Relaxed structures: Mg2Cd2S3Te

In Mg2Cd2S3Te, every Cd atom was replaced by Zn or Hg. Each began in the structure of Mg2Cd2S3Te, and the atoms and the lattice relaxed within its symmetry.

Mg2Cd2S3Te (Cmmm), relaxed in PBEsol+D3(BJ) (VASP):
{"group": "Cmmm", "cell": {"a": 7.695, "b": 10.884, "c": 3.824}, "sites": [["Cd", "4g", 0.2329, 0, 0], ["Mg", "4j", 0, 0.2393, 0.5], ["S", "2d", 0, 0, 0.5], ["S", "4e", 0.25, 0.25, 0], ["Te", "2c", 0, 0.5, 0.5]]}

Mg2Cd2S3Te (Cmmm), relaxed in MS-PBEl (VASP):
{"group": "Cmmm", "cell": {"a": 7.862, "b": 11.187, "c": 3.908}, "sites": [["Cd", "4g", 0.2355, 0, 0], ["Mg", "4j", 0, 0.2393, 0.5], ["S", "2d", 0, 0, 0.5], ["S", "4e", 0.25, 0.25, 0], ["Te", "2c", 0, 0.5, 0.5]]}

Mg2Cd2S3Te (Cmmm), relaxed in HSE06 (our DFT code):
{"group": "Cmmm", "cell": {"a": 7.829, "b": 11.031, "c": 3.923}, "sites": [["Cd", "4g", 0.2347, 0, 0], ["Mg", "4j", 0, 0.2401, 0.5], ["S", "2d", 0, 0, 0.5], ["S", "4e", 0.25, 0.25, 0], ["Te", "2c", 0, 0.5, 0.5]]}

Mg2Cd2S3Te (Cmmm), relaxed in AM05 (SIESTA):
{"group": "Cmmm", "cell": {"a": 7.844, "b": 11.082, "c": 3.895}, "sites": [["Cd", "4g", 0.2325, 0, 0], ["Mg", "4j", 0, 0.2399, 0.5], ["S", "2d", 0, 0, 0.5], ["S", "4e", 0.25, 0.25, 0], ["Te", "2c", 0, 0.5, 0.5]]}

Mg2Zn2S3Te (Cmmm), unstable to distortion according to a learned potential, relaxed in PBEsol+D3(BJ) (VASP):
{"group": "Cmmm", "cell": {"a": 7.386, "b": 10.697, "c": 3.604}, "sites": [["Mg", "4j", 0, 0.2384, 0.5], ["S", "2d", 0, 0, 0.5], ["S", "4e", 0.25, 0.25, 0], ["Te", "2c", 0, 0.5, 0.5], ["Zn", "4g", 0.229, 0, 0]]}

Mg2Zn2S3Te (Cmmm), unstable to distortion according to a learned potential, relaxed in r2SCAN (our DFT code):
{"group": "Cmmm", "cell": {"a": 7.479, "b": 10.928, "c": 3.703}, "sites": [["Mg", "4j", 0, 0.2392, 0.5], ["S", "2d", 0, 0, 0.5], ["S", "4e", 0.25, 0.25, 0], ["Te", "2c", 0, 0.5, 0.5], ["Zn", "4g", 0.2318, 0, 0]]}

Mg2Zn2S3Te (Cmmm), unstable to distortion according to a learned potential, relaxed in MS-PBEl (VASP):
{"group": "Cmmm", "cell": {"a": 7.516, "b": 11.058, "c": 3.673}, "sites": [["Mg", "4j", 0, 0.2391, 0.5], ["S", "2d", 0, 0, 0.5], ["S", "4e", 0.25, 0.25, 0], ["Te", "2c", 0, 0.5, 0.5], ["Zn", "4g", 0.2301, 0, 0]]}

Mg2Zn2S3Te (Cmmm), unstable to distortion according to a learned potential, relaxed in HSE06 (our DFT code):
{"group": "Cmmm", "cell": {"a": 7.485, "b": 10.881, "c": 3.718}, "sites": [["Mg", "4j", 0, 0.2394, 0.5], ["S", "2d", 0, 0, 0.5], ["S", "4e", 0.25, 0.25, 0], ["Te", "2c", 0, 0.5, 0.5], ["Zn", "4g", 0.2324, 0, 0]]}

Mg2Zn2S3Te (Cmmm), unstable to distortion according to a learned potential, relaxed in AM05 (SIESTA):
{"group": "Cmmm", "cell": {"a": 7.533, "b": 10.865, "c": 3.705}, "sites": [["Mg", "4j", 0, 0.2388, 0.5], ["S", "2d", 0, 0, 0.5], ["S", "4e", 0.25, 0.25, 0], ["Te", "2c", 0, 0.5, 0.5], ["Zn", "4g", 0.2291, 0, 0]]}

Mg2Hg2S3Te (Cmmm), unstable to distortion according to a learned potential, relaxed in PBEsol+D3(BJ) (VASP):
{"group": "Cmmm", "cell": {"a": 7.718, "b": 11.087, "c": 3.821}, "sites": [["Hg", "4g", 0.2342, 0, 0], ["Mg", "4j", 0, 0.2373, 0.5], ["S", "2d", 0, 0, 0.5], ["S", "4e", 0.25, 0.25, 0], ["Te", "2c", 0, 0.5, 0.5]]}

Mg2Hg2S3Te (Cmmm), unstable to distortion according to a learned potential, relaxed in r2SCAN (our DFT code):
{"group": "Cmmm", "cell": {"a": 7.815, "b": 11.468, "c": 3.879}, "sites": [["Hg", "4g", 0.2349, 0, 0], ["Mg", "4j", 0, 0.2382, 0.5], ["S", "2d", 0, 0, 0.5], ["S", "4e", 0.25, 0.25, 0], ["Te", "2c", 0, 0.5, 0.5]]}

Mg2Hg2S3Te (Cmmm), unstable to distortion according to a learned potential, relaxed in MS-PBEl (VASP):
{"group": "Cmmm", "cell": {"a": 7.808, "b": 11.58, "c": 3.87}, "sites": [["Hg", "4g", 0.2369, 0, 0], ["Mg", "4j", 0, 0.2375, 0.5], ["S", "2d", 0, 0, 0.5], ["S", "4e", 0.25, 0.25, 0], ["Te", "2c", 0, 0.5, 0.5]]}

Mg2Hg2S3Te (Cmmm), unstable to distortion according to a learned potential, relaxed in HSE06 (our DFT code):
{"group": "Cmmm", "cell": {"a": 7.795, "b": 11.408, "c": 3.88}, "sites": [["Hg", "4g", 0.2345, 0, 0], ["Mg", "4j", 0, 0.2387, 0.5], ["S", "2d", 0, 0, 0.5], ["S", "4e", 0.25, 0.25, 0], ["Te", "2c", 0, 0.5, 0.5]]}

Mg2Hg2S3Te (Cmmm), unstable to distortion according to a learned potential, relaxed in AM05 (SIESTA):
{"group": "Cmmm", "cell": {"a": 7.873, "b": 11.261, "c": 3.903}, "sites": [["Hg", "4g", 0.2333, 0, 0], ["Mg", "4j", 0, 0.2384, 0.5], ["S", "2d", 0, 0, 0.5], ["S", "4e", 0.25, 0.25, 0], ["Te", "2c", 0, 0.5, 0.5]]}

Mg2Zn2S3Te (Cmmm), held on the lattice of Mg2Cd2S3Te, relaxed in PBEsol (our DFT code):
{"group": "Cmmm", "cell": {"a": 7.78, "b": 11.024, "c": 3.865}, "sites": [["Mg", "4j", 0, 0.2374, 0.5], ["S", "2d", 0, 0, 0.5], ["S", "4e", 0.25, 0.25, 0], ["Te", "2c", 0, 0.5, 0.5], ["Zn", "4g", 0.2335, 0, 0]]}

Mg2Zn2S3Te (Cmmm), held on the lattice of Mg2Cd2S3Te, relaxed in PBEsol+D3(BJ) (VASP):
{"group": "Cmmm", "cell": {"a": 7.695, "b": 10.885, "c": 3.823}, "sites": [["Mg", "4j", 0, 0.2375, 0.5], ["S", "2d", 0, 0, 0.5], ["S", "4e", 0.25, 0.25, 0], ["Te", "2c", 0, 0.5, 0.5], ["Zn", "4g", 0.2328, 0, 0]]}

Mg2Zn2S3Te (Cmmm), held on the lattice of Mg2Cd2S3Te, relaxed in r2SCAN (our DFT code):
{"group": "Cmmm", "cell": {"a": 7.841, "b": 11.076, "c": 3.916}, "sites": [["Mg", "4j", 0, 0.2372, 0.5], ["S", "2d", 0, 0, 0.5], ["S", "4e", 0.25, 0.25, 0], ["Te", "2c", 0, 0.5, 0.5], ["Zn", "4g", 0.2366, 0, 0]]}

Mg2Zn2S3Te (Cmmm), held on the lattice of Mg2Cd2S3Te, relaxed in MS-PBEl (VASP):
{"group": "Cmmm", "cell": {"a": 7.862, "b": 11.187, "c": 3.909}, "sites": [["Mg", "4j", 0, 0.2369, 0.5], ["S", "2d", 0, 0, 0.5], ["S", "4e", 0.25, 0.25, 0], ["Te", "2c", 0, 0.5, 0.5], ["Zn", "4g", 0.2365, 0, 0]]}

Mg2Zn2S3Te (Cmmm), held on the lattice of Mg2Cd2S3Te, relaxed in HSE06 (our DFT code):
{"group": "Cmmm", "cell": {"a": 7.829, "b": 11.031, "c": 3.923}, "sites": [["Mg", "4j", 0, 0.2374, 0.5], ["S", "2d", 0, 0, 0.5], ["S", "4e", 0.25, 0.25, 0], ["Te", "2c", 0, 0.5, 0.5], ["Zn", "4g", 0.2361, 0, 0]]}

Mg2Zn2S3Te (Cmmm), held on the lattice of Mg2Cd2S3Te, relaxed in AM05 (SIESTA):
{"group": "Cmmm", "cell": {"a": 7.843, "b": 11.083, "c": 3.895}, "sites": [["Mg", "4j", 0, 0.2381, 0.5], ["S", "2d", 0, 0, 0.5], ["S", "4e", 0.25, 0.25, 0], ["Te", "2c", 0, 0.5, 0.5], ["Zn", "4g", 0.2325, 0, 0]]}
